Relaxed structures: InGa5Al2N8

In InGa5Al2N8, every Ga atom was replaced by B, Sc or Sb. Each began in the structure of InGa5Al2N8, and the atoms and the lattice relaxed within its symmetry.

InSb5Al2N8 (I-4m2), held on the lattice of InGa5Al2N8, relaxed in PBEsol (VASP):
{"group": "I-4m2", "cell": {"a": 6.406, "c": 9.061}, "sites": [["Al", "4e", 0, 0, 0.3223], ["In", "2c", 0, 0.5, 0.25], ["N", "8i", 0, 0.2095, 0.8023], ["N", "8i", 0, 0.2545, 0.4057], ["Sb", "2d", 0, 0.5, 0.75], ["Sb", "8g", 0.2065, 0.2065, 0]]}
